Relaxed structures: GeSc2Te4

Films of GeSc2Te4 with (100) faces were cut to different thicknesses. Each has the bulk's composition, and bare surfaces. Indices refer to the conventional cell of the ordered crystal (I-4m2). The in-plane lattice was held at the bulk's, and all atoms relaxed.

The (100) surface of GeSc2Te4 (I-4m2), 5.9 Å film, relaxed in PBE (GPAW):
14
Lattice="5.9018 0 0 0 11.7214 0 0 0 15.961" pbc="T T F"
Te 2.951 8.944 6.091
Te 0 5.95 6.242
Te 2.951 2.795 6.397
Ge 2.951 5.756 6.576
Te 0 11.701 6.62
Sc 0 8.823 6.817
Sc 2.951 11.707 6.931
Sc 0 5.846 9.03
Sc 2.951 2.962 9.144
Te 2.951 5.841 9.341
Ge 0 11.617 9.385
Te 0 8.656 9.564
Te 2.951 0.089 9.719
Te 0 3.084 9.87

The (100) surface of GeSc2Te4 (I-4m2), 8.9 Å film, relaxed in PBE (GPAW):
21
Lattice="5.9018 0 0 0 11.7214 0 0 0 18.922" pbc="T T F"
Te 2.951 8.917 6.001
Te 0 11.683 6.402
Te 2.951 2.801 6.544
Te 0 5.957 6.501
Sc 2.951 11.705 6.625
Ge 2.951 5.559 6.657
Sc 0 8.825 6.684
Ge 0 0.153 9.461
Te 0 3.046 9.461
Sc 2.951 2.987 9.461
Sc 0 5.878 9.461
Te 2.951 5.946 9.461
Te 0 8.828 9.461
Te 2.951 11.716 9.461
Sc 0 8.825 12.238
Ge 2.951 5.559 12.265
Sc 2.951 11.705 12.297
Te 2.951 2.801 12.378
Te 0 5.957 12.421
Te 0 11.683 12.52
Te 2.951 8.917 12.921
